Sr2Pd2Ga (Immm)

The starting structure is a calculated one from the Alexandria database (agm002337971).

How was it computed?
The geometry is from r2SCAN (VASP, 450 eV cutoff) under symmetry constraints. Single-point runs followed with the hybrid HSE06 (VASP). Values from PBEsol (VASP) and the machine-learned potential MACE-MPA-0 follow a separate relaxation.

Computing times, on virtual CPUs of a shared Intel Xeon server
Method | k-points | One run
r2SCAN (VASP) | 10×10×10 | not given
r2SCAN (GPAW) | 10×10×10 | 8.2 min on 8 CPUs
PBEsol (VASP) | 10×10×10 | not given
r2SCAN+rVV10 (VASP) | 10×10×10 | not given
rMGGAC (VASP) | 10×10×10 | not given
HSE06 (VASP) | 10×10×10 | not given
MACE-MPA-0 | n/a | under 1 s on 1 CPU
One run is the wall time to compute the 5-atom cell from scratch, at fixed geometry with those k-points, plus any analysis of its bands, orbitals and charges, which differs between methods. HSE06 (VASP) takes its exact exchange from every second k-point along each axis.

HSE06 tends to make a metal's bands too wide and its moments too large, so a GGA is often nearer to measurement. The density of states is a broadened average over interpolated bands, and can be 20% or more from the value at the Fermi level itself.

Where are the atoms?
The crystal is orthorhombic, Immm (No. 71), with a = 4.348 Å, b = 5.853 Å, c = 9.565 Å. Its sites are Ga 2b (1/2, 0, 0); Sr 4i (0, 0, 0.307); Pd 4g (0, 0.240, 0).

What does the calculation predict?
Property | r2SCAN | HSE06 | PBEsol | MACE-MPA-0
Formation energy (eV/atom) | −0.695 | n/a | −0.648 | −0.671
Volume per atom (Å³) | 24.34 | n/a | 23.51 | 24.70
Bulk modulus (GPa) | n/a | n/a | n/a | 47
Density of states at E_F (states/eV per atom) | 0.46 | 0.39 | 0.52 | n/a
Highest phonon at Γ (cm⁻¹) | n/a | n/a | 198 | 165

It has no band gap in r2SCAN. It has none in HSE06 either.

What is known of its stability?
At 0 K, PBEsol finds no imaginary vibration at the zone centre.